Relaxed structures: Ni3S

Biaxial strain was applied to Ni3S in the (001) plane. Positive strain is tensile. The atoms and the rest of the lattice relaxed, so that the only stress is the imposed one.

Ni3S (Cmcm), relaxed in r2SCAN:
{"group": "Cmcm", "cell": {"a": 6.667, "b": 4.94, "c": 5.657}, "sites": [["Ni", "4a", 0, 0, 0], ["Ni", "8g", 0.1963, 0.3297, 0.25], ["S", "4c", 0, 0.3219, 0.75]]}

Ni3S (Cmcm), relaxed in r2SCAN+rVV10:
{"group": "Cmcm", "cell": {"a": 6.673, "b": 4.953, "c": 5.544}, "sites": [["Ni", "4a", 0, 0, 0], ["Ni", "8g", 0.197, 0.3297, 0.75], ["S", "4c", 0, 0.3242, 0.25]]}

Ni3S (Cmcm), relaxed in HSE06:
{"group": "Cmcm", "cell": {"a": 6.7, "b": 4.899, "c": 5.687}, "sites": [["Ni", "4a", 0, 0, 0], ["Ni", "8g", 0.1974, 0.3359, 0.75], ["S", "4c", 0, 0.3201, 0.25]]}

Ni3S (Cmcm), +1.5% biaxial strain in the (001) plane, relaxed in r2SCAN:
{"group": "Cmcm", "cell": {"a": 6.766, "b": 5.014, "c": 5.483}, "sites": [["Ni", "4a", 0, 0, 0], ["Ni", "8g", 0.198, 0.3326, 0.25], ["S", "4c", 0, 0.3239, 0.75]]}

Ni3S (Cmcm), +1.5% biaxial strain in the (001) plane, relaxed in PBEsol:
{"group": "Cmcm", "cell": {"a": 6.788, "b": 5.08, "c": 5.217}, "sites": [["Ni", "4a", 0, 0, 0], ["Ni", "8g", 0.1985, 0.3336, 0.25], ["S", "4c", 0, 0.3282, 0.75]]}

Ni3S (Cmcm), +1.5% biaxial strain in the (001) plane, relaxed in r2SCAN+rVV10:
{"group": "Cmcm", "cell": {"a": 6.773, "b": 5.027, "c": 5.375}, "sites": [["Ni", "4a", 0, 0, 0], ["Ni", "8g", 0.1985, 0.3328, 0.25], ["S", "4c", 0, 0.3259, 0.75]]}

Ni3S (Cmcm), +3% biaxial strain in the (001) plane, relaxed in r2SCAN:
{"group": "Cmcm", "cell": {"a": 6.866, "b": 5.088, "c": 5.322}, "sites": [["Ni", "4a", 0, 0, 0], ["Ni", "8g", 0.1993, 0.3358, 0.75], ["S", "4c", 0, 0.3252, 0.25]]}

Ni3S (Cmcm), +3% biaxial strain in the (001) plane, relaxed in PBEsol:
{"group": "Cmcm", "cell": {"a": 6.888, "b": 5.155, "c": 5.077}, "sites": [["Ni", "4a", 0, 0, 0], ["Ni", "8g", 0.1991, 0.3362, 0.25], ["S", "4c", 0, 0.3288, 0.75]]}

Ni3S (Cmcm), +3% biaxial strain in the (001) plane, relaxed in r2SCAN+rVV10:
{"group": "Cmcm", "cell": {"a": 6.873, "b": 5.101, "c": 5.223}, "sites": [["Ni", "4a", 0, 0, 0], ["Ni", "8g", 0.1996, 0.3359, 0.75], ["S", "4c", 0, 0.3269, 0.25]]}

Ni3S (Cmcm), +4.5% biaxial strain in the (001) plane, relaxed in r2SCAN:
{"group": "Cmcm", "cell": {"a": 6.966, "b": 5.162, "c": 5.178}, "sites": [["Ni", "4a", 0, 0, 0], ["Ni", "8g", 0.2001, 0.339, 0.75], ["S", "4c", 0, 0.3258, 0.25]]}

Ni3S (Cmcm), +4.5% biaxial strain in the (001) plane, relaxed in PBEsol:
{"group": "Cmcm", "cell": {"a": 6.988, "b": 5.23, "c": 4.953}, "sites": [["Ni", "4a", 0, 0, 0], ["Ni", "8g", 0.1991, 0.3393, 0.75], ["S", "4c", 0, 0.3287, 0.25]]}

Ni3S (Cmcm), +4.5% biaxial strain in the (001) plane, relaxed in r2SCAN+rVV10:
{"group": "Cmcm", "cell": {"a": 6.973, "b": 5.176, "c": 5.088}, "sites": [["Ni", "4a", 0, 0, 0], ["Ni", "8g", 0.2001, 0.3392, 0.75], ["S", "4c", 0, 0.3272, 0.25]]}

Ni3S (Cmcm), +4.5% biaxial strain in the (001) plane, relaxed in HSE06:
{"group": "Cmcm", "cell": {"a": 7.002, "b": 5.12, "c": 5.231}, "sites": [["Ni", "4a", 0, 0, 0], ["Ni", "8g", 0.1993, 0.3509, 0.75], ["S", "4c", 0, 0.3238, 0.25]]}

Ni3S (Cmcm), +4.5% biaxial strain in the (001) plane, other dimensions held, relaxed in r2SCAN:
{"group": "Cmcm", "cell": {"a": 6.966, "b": 5.162, "c": 5.657}, "sites": [["Ni", "4a", 0, 0, 0], ["Ni", "8g", 0.1992, 0.3399, 0.75], ["S", "4c", 0, 0.3164, 0.25]]}

Ni3S (Cmcm), +4.5% biaxial strain in the (001) plane, other dimensions held, relaxed in PBEsol:
{"group": "Cmcm", "cell": {"a": 6.988, "b": 5.23, "c": 5.374}, "sites": [["Ni", "4a", 0, 0, 0], ["Ni", "8g", 0.1998, 0.3388, 0.75], ["S", "4c", 0, 0.3215, 0.25]]}

Ni3S (Cmcm), +4.5% biaxial strain in the (001) plane, other dimensions held, relaxed in r2SCAN+rVV10:
{"group": "Cmcm", "cell": {"a": 6.973, "b": 5.176, "c": 5.544}, "sites": [["Ni", "4a", 0, 0, 0], ["Ni", "8g", 0.1997, 0.3392, 0.75], ["S", "4c", 0, 0.3189, 0.25]]}
